Relaxed structures: Na2O

In Na2O, every Na atom was replaced by Li, K or Ag. Each began in the structure of Na2O, and the atoms and the lattice relaxed within its symmetry.

Ag2O (Fm-3m), unstable to distortion according to a learned potential, relaxed in PBEsol (VASP):
{"group": "Fm-3m", "cell": {"a": 5.652}, "sites": [["Ag", "8c", 0.25, 0.25, 0.25], ["O", "4a", 0, 0, 0]]}

Ag2O (Fm-3m), held on the lattice of Na2O, relaxed in PBEsol (VASP):
{"group": "Fm-3m", "cell": {"a": 5.529}, "sites": [["Ag", "8c", 0.25, 0.25, 0.25], ["O", "4a", 0, 0, 0]]}
